Relaxed structures: SnSeO

Biaxial strain was applied to SnSeO in the (0001) plane. Positive strain is tensile. Indices refer to the conventional cell of the ordered crystal (P31). The atoms and the rest of the lattice relaxed, so that the only stress is the imposed one.

SnSeO (P31), -1% biaxial strain in the (0001) plane, relaxed in r2SCAN (VASP):
{"group": "P3_1", "cell": {"a": 6.108, "c": 6.966}, "sites": [["O", "3a", 0.1205, 0.6651, 0.4148], ["Se", "3a", 0.2839, 0.2721, 0.2637], ["Sn", "3a", 0.0375, 0.4721, 0.6549]]}

SnSeO (P31), -1% biaxial strain in the (0001) plane, relaxed in PBEsol (VASP):
{"group": "P3_1", "cell": {"a": 6.025, "c": 6.912}, "sites": [["O", "3a", 0.108, 0.6561, 0.4103], ["Se", "3a", 0.0012, 0.7303, 0.9323], ["Sn", "3a", 0.0378, 0.4686, 0.6574]]}

SnSeO (P31), -0.5% biaxial strain in the (0001) plane, relaxed in r2SCAN (VASP):
{"group": "P3_1", "cell": {"a": 6.139, "c": 6.943}, "sites": [["O", "3a", 0.1227, 0.6658, 0.4146], ["Se", "3a", 0.2854, 0.2713, 0.2639], ["Sn", "3a", 0.0376, 0.4723, 0.6548]]}

SnSeO (P31), -0.5% biaxial strain in the (0001) plane, relaxed in PBEsol (VASP):
{"group": "P3_1", "cell": {"a": 6.055, "c": 6.89}, "sites": [["O", "3a", 0.1105, 0.6566, 0.4102], ["Se", "3a", 0.2706, 0.2696, 0.2656], ["Sn", "3a", 0.0379, 0.4689, 0.6576]]}

SnSeO (P31), +0.5% biaxial strain in the (0001) plane, relaxed in r2SCAN (VASP):
{"group": "P3_1", "cell": {"a": 6.201, "c": 6.897}, "sites": [["O", "3a", 0.1272, 0.6673, 0.4144], ["Se", "3a", 0.2878, 0.2691, 0.2641], ["Sn", "3a", 0.0378, 0.473, 0.6549]]}

SnSeO (P31), +0.5% biaxial strain in the (0001) plane, relaxed in PBEsol (VASP):
{"group": "P3_1", "cell": {"a": 6.116, "c": 6.845}, "sites": [["O", "3a", 0.4485, 0.3244, 0.4098], ["Se", "3a", 0.0659, 0.6723, 0.5991], ["Sn", "3a", 0.3714, 0.1361, 0.6578]]}

SnSeO (P31), +1% biaxial strain in the (0001) plane, relaxed in r2SCAN (VASP):
{"group": "P3_1", "cell": {"a": 6.231, "c": 6.874}, "sites": [["O", "3a", 0.1294, 0.6681, 0.4143], ["Se", "3a", 0.2889, 0.268, 0.2641], ["Sn", "3a", 0.0379, 0.4734, 0.6549]]}

SnSeO (P31), +1% biaxial strain in the (0001) plane, relaxed in PBEsol (VASP):
{"group": "P3_1", "cell": {"a": 6.146, "c": 6.826}, "sites": [["O", "3a", 0.1176, 0.6585, 0.4096], ["Se", "3a", 0.2745, 0.2662, 0.2659], ["Sn", "3a", 0.0382, 0.4701, 0.6578]]}

SnSeO (P31), +1% biaxial strain in the (0001) plane, other dimensions held, relaxed in r2SCAN (VASP):
{"group": "P3_1", "cell": {"a": 6.231, "c": 6.919}, "sites": [["O", "3a", 0.1308, 0.6686, 0.4153], ["Se", "3a", 0.2895, 0.2675, 0.2632], ["Sn", "3a", 0.0382, 0.4745, 0.6548]]}

SnSeO (P31), +1% biaxial strain in the (0001) plane, other dimensions held, relaxed in PBEsol (VASP):
{"group": "P3_1", "cell": {"a": 6.146, "c": 6.868}, "sites": [["O", "3a", 0.4521, 0.3256, 0.4106], ["Se", "3a", 0.0674, 0.6759, 0.5985], ["Sn", "3a", 0.3718, 0.1378, 0.6576]]}
